Relaxed structures: ScHf3C2S2

In ScHf3C2S2, every C atom was replaced by N or O. Each began in the structure of ScHf3C2S2, and the atoms and the lattice relaxed within its symmetry.

ScHf3C2S2 (P3m1), relaxed in optB86b-vdW (VASP):
{"group": "P3m1", "cell": {"a": 3.376, "c": 12.013}, "sites": [["C", "1c", "2/3", "1/3", 0.3977], ["C", "1c", "2/3", "1/3", 0.8957], ["Hf", "1a", 0, 0, 0.2973], ["Hf", "1b", "1/3", "2/3", 0.4977], ["Hf", "1b", "1/3", "2/3", 0.7988], ["S", "1a", 0, 0, 0.6479], ["S", "1b", "1/3", "2/3", 0.1505], ["Sc", "1a", 0, 0, 0.0001]]}

ScHf3C2S2 (P3m1), relaxed in BEEF-vdW (VASP):
{"group": "P3m1", "cell": {"a": 3.394, "c": 12.078}, "sites": [["C", "1c", "2/3", "1/3", 0.3978], ["C", "1c", "2/3", "1/3", 0.8954], ["Hf", "1a", 0, 0, 0.2979], ["Hf", "1b", "1/3", "2/3", 0.4971], ["Hf", "1b", "1/3", "2/3", 0.7991], ["S", "1a", 0, 0, 0.6478], ["S", "1b", "1/3", "2/3", 0.151], ["Sc", "1a", 0, 0, 0.9995]]}

ScHf3C2S2 (P3m1), relaxed in r2SCAN+SOC (our DFT code):
{"group": "P3m1", "cell": {"a": 3.388, "c": 12.022}, "sites": [["C", "1c", "2/3", "1/3", 0.3979], ["C", "1c", "2/3", "1/3", 0.895], ["Hf", "1a", 0, 0, 0.298], ["Hf", "1b", "1/3", "2/3", 0.4973], ["Hf", "1b", "1/3", "2/3", 0.7989], ["S", "1a", 0, 0, 0.6477], ["S", "1b", "1/3", "2/3", 0.151], ["Sc", "1a", 0, 0, 0]]}

ScHf3C2S2 (P3m1), relaxed in HSE06 (our DFT code):
{"group": "P3m1", "cell": {"a": 3.383, "c": 12.022}, "sites": [["C", "1c", "2/3", "1/3", 0.3976], ["C", "1c", "2/3", "1/3", 0.8959], ["Hf", "1a", 0, 0, 0.2979], ["Hf", "1b", "1/3", "2/3", 0.4971], ["Hf", "1b", "1/3", "2/3", 0.7989], ["S", "1a", 0, 0, 0.6481], ["S", "1b", "1/3", "2/3", 0.1501], ["Sc", "1a", 0, 0, 0.9999]]}

ScHf3C2S2 (P3m1), relaxed in HSE12s (our DFT code):
{"group": "P3m1", "cell": {"a": 3.383, "c": 12.011}, "sites": [["C", "1c", "2/3", "1/3", 0.3976], ["C", "1c", "2/3", "1/3", 0.896], ["Hf", "1a", 0, 0, 0.2979], ["Hf", "1b", "1/3", "2/3", 0.4972], ["Hf", "1b", "1/3", "2/3", 0.7989], ["S", "1a", 0, 0, 0.6482], ["S", "1b", "1/3", "2/3", 0.15], ["Sc", "1a", 0, 0, 0.9999]]}

ScHf3C2S2 (P3m1), relaxed in rev-vdW-DF2 (CP2K):
{"group": "P3m1", "cell": {"a": 3.369, "c": 11.986}, "sites": [["C", "1c", "2/3", "1/3", 0.3976], ["C", "1c", "2/3", "1/3", 0.8949], ["Hf", "1a", 0, 0, 0.2978], ["Hf", "1b", "1/3", "2/3", 0.4969], ["Hf", "1b", "1/3", "2/3", 0.7998], ["S", "1a", 0, 0, 0.6479], ["S", "1b", "1/3", "2/3", 0.1501], ["Sc", "1a", 0, 0, 0.0008]]}

ScHf3N2S2 (P3m1), relaxed in PBEsol (our DFT code):
{"group": "P3m1", "cell": {"a": 3.305, "c": 11.803}, "sites": [["Hf", "1a", 0, 0, 0.2983], ["Hf", "1b", "1/3", "2/3", 0.4974], ["Hf", "1b", "1/3", "2/3", 0.7984], ["N", "1c", "2/3", "1/3", 0.3969], ["N", "1c", "2/3", "1/3", 0.8999], ["S", "1a", 0, 0, 0.6482], ["S", "1b", "1/3", "2/3", 0.1496], ["Sc", "1a", 0, 0, 0.9971]]}

ScHf3N2S2 (P3m1), relaxed in optB86b-vdW (VASP):
{"group": "P3m1", "cell": {"a": 3.325, "c": 11.858}, "sites": [["Hf", "1a", 0, 0, 0.2989], ["Hf", "1b", "1/3", "2/3", 0.4969], ["Hf", "1b", "1/3", "2/3", 0.7988], ["N", "1c", "2/3", "1/3", 0.3968], ["N", "1c", "2/3", "1/3", 0.8993], ["S", "1a", 0, 0, 0.6481], ["S", "1b", "1/3", "2/3", 0.1499], ["Sc", "1a", 0, 0, 0.997]]}

ScHf3N2S2 (P3m1), relaxed in BEEF-vdW (VASP):
{"group": "P3m1", "cell": {"a": 3.348, "c": 11.919}, "sites": [["Hf", "1a", 0, 0, 0.2992], ["Hf", "1b", "1/3", "2/3", 0.4967], ["Hf", "1b", "1/3", "2/3", 0.7988], ["N", "1c", "2/3", "1/3", 0.3966], ["N", "1c", "2/3", "1/3", 0.8994], ["S", "1a", 0, 0, 0.6481], ["S", "1b", "1/3", "2/3", 0.1505], ["Sc", "1a", 0, 0, 0.9965]]}

ScHf3N2S2 (P3m1), relaxed in r2SCAN+SOC (our DFT code):
{"group": "P3m1", "cell": {"a": 3.34, "c": 11.841}, "sites": [["Hf", "1a", 0, 0, 0.2996], ["Hf", "1b", "1/3", "2/3", 0.4963], ["Hf", "1b", "1/3", "2/3", 0.7988], ["N", "1c", "2/3", "1/3", 0.3966], ["N", "1c", "2/3", "1/3", 0.8994], ["S", "1a", 0, 0, 0.648], ["S", "1b", "1/3", "2/3", 0.1504], ["Sc", "1a", 0, 0, 0.9966]]}

ScHf3N2S2 (P3m1), relaxed in HSE06 (our DFT code):
{"group": "P3m1", "cell": {"a": 3.331, "c": 11.85}, "sites": [["Hf", "1a", 0, 0, 0.2996], ["Hf", "1b", "1/3", "2/3", 0.496], ["Hf", "1b", "1/3", "2/3", 0.7989], ["N", "1c", "2/3", "1/3", 0.3964], ["N", "1c", "2/3", "1/3", 0.9009], ["S", "1a", 0, 0, 0.6481], ["S", "1b", "1/3", "2/3", 0.1496], ["Sc", "1a", 0, 0, 0.9963]]}

ScHf3N2S2 (P3m1), relaxed in HSE12s (our DFT code):
{"group": "P3m1", "cell": {"a": 3.327, "c": 11.841}, "sites": [["Hf", "1a", 0, 0, 0.2995], ["Hf", "1b", "1/3", "2/3", 0.496], ["Hf", "1b", "1/3", "2/3", 0.7986], ["N", "1c", "2/3", "1/3", 0.3964], ["N", "1c", "2/3", "1/3", 0.9014], ["S", "1a", 0, 0, 0.6481], ["S", "1b", "1/3", "2/3", 0.1494], ["Sc", "1a", 0, 0, 0.9963]]}

ScHf3N2S2 (P3m1), relaxed in rev-vdW-DF2 (CP2K):
{"group": "P3m1", "cell": {"a": 3.327, "c": 11.805}, "sites": [["Hf", "1a", 0, 0, 0.2991], ["Hf", "1b", "1/3", "2/3", 0.4956], ["Hf", "1b", "1/3", "2/3", 0.8004], ["N", "1c", "2/3", "1/3", 0.3963], ["N", "1c", "2/3", "1/3", 0.8985], ["S", "1a", 0, 0, 0.6485], ["S", "1b", "1/3", "2/3", 0.1496], ["Sc", "1a", 0, 0, 0.9977]]}

ScHf3O2S2 (P3m1), unstable to distortion according to a learned potential, relaxed in PBEsol (our DFT code):
{"group": "P3m1", "cell": {"a": 3.183, "c": 12.594}, "sites": [["Hf", "1a", 0, 0, 0.2828], ["Hf", "1b", "1/3", "2/3", 0.5102], ["Hf", "1b", "1/3", "2/3", 0.7926], ["O", "1c", "2/3", "1/3", 0.3993], ["O", "1c", "2/3", "1/3", 0.9028], ["S", "1a", 0, 0, 0.651], ["S", "1b", "1/3", "2/3", 0.1429], ["Sc", "1a", 0, 0, 0.004]]}

ScHf3O2S2 (P3m1), unstable to distortion according to a learned potential, relaxed in optB86b-vdW (VASP):
{"group": "P3m1", "cell": {"a": 3.192, "c": 12.726}, "sites": [["Hf", "1a", 0, 0, 0.2832], ["Hf", "1b", "1/3", "2/3", 0.5098], ["Hf", "1b", "1/3", "2/3", 0.7924], ["O", "1c", "2/3", "1/3", 0.3995], ["O", "1c", "2/3", "1/3", 0.9021], ["S", "1a", 0, 0, 0.6508], ["S", "1b", "1/3", "2/3", 0.1432], ["Sc", "1a", 0, 0, 0.0048]]}

ScHf3O2S2 (P3m1), unstable to distortion according to a learned potential, relaxed in BEEF-vdW (VASP):
{"group": "P3m1", "cell": {"a": 3.207, "c": 12.915}, "sites": [["Hf", "1a", 0, 0, 0.2818], ["Hf", "1b", "1/3", "2/3", 0.5113], ["Hf", "1b", "1/3", "2/3", 0.7907], ["O", "1c", "2/3", "1/3", 0.4], ["O", "1c", "2/3", "1/3", 0.9019], ["S", "1a", 0, 0, 0.6508], ["S", "1b", "1/3", "2/3", 0.1429], ["Sc", "1a", 0, 0, 0.0064]]}

ScHf3O2S2 (P3m1), unstable to distortion according to a learned potential, relaxed in r2SCAN+SOC (our DFT code):
{"group": "P3m1", "cell": {"a": 3.198, "c": 12.768}, "sites": [["Hf", "1a", 0, 0, 0.2818], ["Hf", "1b", "1/3", "2/3", 0.511], ["Hf", "1b", "1/3", "2/3", 0.7915], ["O", "1c", "2/3", "1/3", 0.4004], ["O", "1c", "2/3", "1/3", 0.9035], ["S", "1a", 0, 0, 0.6509], ["S", "1b", "1/3", "2/3", 0.1416], ["Sc", "1a", 0, 0, 0.005]]}

ScHf3O2S2 (P3m1), unstable to distortion according to a learned potential, relaxed in HSE06 (our DFT code):
{"group": "P3m1", "cell": {"a": 3.188, "c": 12.79}, "sites": [["Hf", "1a", 0, 0, 0.2818], ["Hf", "1b", "1/3", "2/3", 0.5113], ["Hf", "1b", "1/3", "2/3", 0.7908], ["O", "1c", "2/3", "1/3", 0.4011], ["O", "1c", "2/3", "1/3", 0.9022], ["S", "1a", 0, 0, 0.6507], ["S", "1b", "1/3", "2/3", 0.1416], ["Sc", "1a", 0, 0, 0.0063]]}

ScHf3O2S2 (P3m1), unstable to distortion according to a learned potential, relaxed in HSE12s (our DFT code):
{"group": "P3m1", "cell": {"a": 3.191, "c": 12.709}, "sites": [["Hf", "1a", 0, 0, 0.2822], ["Hf", "1b", "1/3", "2/3", 0.5105], ["Hf", "1b", "1/3", "2/3", 0.7916], ["O", "1c", "2/3", "1/3", 0.4008], ["O", "1c", "2/3", "1/3", 0.904], ["S", "1a", 0, 0, 0.6505], ["S", "1b", "1/3", "2/3", 0.1411], ["Sc", "1a", 0, 0, 0.0049]]}

ScHf3O2S2 (P3m1), held on the lattice of ScHf3C2S2, relaxed in r2SCAN (our DFT code):
{"group": "P3m1", "cell": {"a": 3.39, "c": 12.027}, "sites": [["Hf", "1a", 0, 0, 0.2936], ["Hf", "1b", "1/3", "2/3", 0.498], ["Hf", "1b", "1/3", "2/3", 0.7932], ["O", "1c", "2/3", "1/3", 0.3978], ["O", "1c", "2/3", "1/3", 0.9108], ["S", "1a", 0, 0, 0.6463], ["S", "1b", "1/3", "2/3", 0.1485], ["Sc", "1a", 0, 0, 0.9974]]}

ScHf3O2S2 (P3m1), held on the lattice of ScHf3C2S2, relaxed in PBEsol (our DFT code):
{"group": "P3m1", "cell": {"a": 3.356, "c": 11.947}, "sites": [["Hf", "1a", 0, 0, 0.2897], ["Hf", "1b", "1/3", "2/3", 0.503], ["Hf", "1b", "1/3", "2/3", 0.7953], ["O", "1c", "2/3", "1/3", 0.398], ["O", "1c", "2/3", "1/3", 0.9064], ["S", "1a", 0, 0, 0.6492], ["S", "1b", "1/3", "2/3", 0.1467], ["Sc", "1a", 0, 0, 0.9973]]}

ScHf3O2S2 (P3m1), held on the lattice of ScHf3C2S2, relaxed in optB86b-vdW (VASP):
{"group": "P3m1", "cell": {"a": 3.376, "c": 12.013}, "sites": [["Hf", "1a", 0, 0, 0.292], ["Hf", "1b", "1/3", "2/3", 0.5007], ["Hf", "1b", "1/3", "2/3", 0.7955], ["O", "1c", "2/3", "1/3", 0.3979], ["O", "1c", "2/3", "1/3", 0.9062], ["S", "1a", 0, 0, 0.6484], ["S", "1b", "1/3", "2/3", 0.1476], ["Sc", "1a", 0, 0, 0.9973]]}

ScHf3O2S2 (P3m1), held on the lattice of ScHf3C2S2, relaxed in BEEF-vdW (VASP):
{"group": "P3m1", "cell": {"a": 3.394, "c": 12.078}, "sites": [["Hf", "1a", 0, 0, 0.2903], ["Hf", "1b", "1/3", "2/3", 0.502], ["Hf", "1b", "1/3", "2/3", 0.7944], ["O", "1c", "2/3", "1/3", 0.3979], ["O", "1c", "2/3", "1/3", 0.908], ["S", "1a", 0, 0, 0.6485], ["S", "1b", "1/3", "2/3", 0.147], ["Sc", "1a", 0, 0, 0.9976]]}

ScHf3O2S2 (P3m1), held on the lattice of ScHf3C2S2, relaxed in r2SCAN+SOC (our DFT code):
{"group": "P3m1", "cell": {"a": 3.388, "c": 12.022}, "sites": [["Hf", "1a", 0, 0, 0.2933], ["Hf", "1b", "1/3", "2/3", 0.4986], ["Hf", "1b", "1/3", "2/3", 0.7933], ["O", "1c", "2/3", "1/3", 0.3977], ["O", "1c", "2/3", "1/3", 0.9105], ["S", "1a", 0, 0, 0.6466], ["S", "1b", "1/3", "2/3", 0.1484], ["Sc", "1a", 0, 0, 0.9974]]}

ScHf3O2S2 (P3m1), held on the lattice of ScHf3C2S2, relaxed in HSE06 (our DFT code):
{"group": "P3m1", "cell": {"a": 3.383, "c": 12.022}, "sites": [["Hf", "1a", 0, 0, 0.2899], ["Hf", "1b", "1/3", "2/3", 0.5013], ["Hf", "1b", "1/3", "2/3", 0.7932], ["O", "1c", "2/3", "1/3", 0.3987], ["O", "1c", "2/3", "1/3", 0.9122], ["S", "1a", 0, 0, 0.6472], ["S", "1b", "1/3", "2/3", 0.146], ["Sc", "1a", 0, 0, 0.9972]]}

ScHf3O2S2 (P3m1), held on the lattice of ScHf3C2S2, relaxed in HSE12s (our DFT code):
{"group": "P3m1", "cell": {"a": 3.383, "c": 12.011}, "sites": [["Hf", "1a", 0, 0, 0.2904], ["Hf", "1b", "1/3", "2/3", 0.5003], ["Hf", "1b", "1/3", "2/3", 0.7924], ["O", "1c", "2/3", "1/3", 0.3985], ["O", "1c", "2/3", "1/3", 0.914], ["S", "1a", 0, 0, 0.6464], ["S", "1b", "1/3", "2/3", 0.1462], ["Sc", "1a", 0, 0, 0.9974]]}
